Relaxed structures: TiNbH4

In TiNbH4, one Ti atom in 4 was replaced by Mn, Zr or Mo. All runs used one cell of 24 atoms, in which the atoms and the lattice relaxed.

Mn substituting for Ti in TiNbH4 (R-3m), 1 in 4, spin-polarized, relaxed in PBEsol (VASP):
{"group": "R-3m", "cell": {"a": 6.245, "c": 15.209}, "sites": [["H", "6c", 0, 0, 0.1155], ["H", "6c", 0, 0, 0.3725], ["H", "18h", 0.0005, 0.5002, 0.1227], ["H", "18h", 0.017, 0.5085, 0.6292], ["Mn", "3a", 0, 0, 0], ["Nb", "3b", 0, 0, 0.5], ["Nb", "9d", 0, 0.5, 0.5], ["Ti", "9e", 0, 0.5, 0]]}

Zr substituting for Ti in TiNbH4 (R-3m), 1 in 4, relaxed in PBEsol (VASP):
{"group": "R-3m", "cell": {"a": 6.364, "c": 15.57}, "sites": [["H", "6c", 0, 0, 0.1289], ["H", "6c", 0, 0, 0.3737], ["H", "18h", 0.0004, 0.5002, 0.1228], ["H", "18h", 0.0161, 0.508, 0.375], ["Nb", "3b", 0, 0, 0.5], ["Nb", "9d", 0, 0.5, 0.5], ["Ti", "9e", 0, 0.5, 0], ["Zr", "3a", 0, 0, 0]]}

Mo substituting for Ti in TiNbH4 (R-3m), 1 in 4, relaxed in PBEsol (VASP):
{"group": "R-3m", "cell": {"a": 6.288, "c": 15.412}, "sites": [["H", "6c", 0, 0, 0.1219], ["H", "6c", 0, 0, 0.3731], ["H", "18h", 0.0005, 0.5002, 0.1224], ["H", "18h", 0.0022, 0.5011, 0.6274], ["Mo", "3a", 0, 0, 0], ["Nb", "3b", 0, 0, 0.5], ["Nb", "9d", 0, 0.5, 0.5], ["Ti", "9e", 0, 0.5, 0]]}
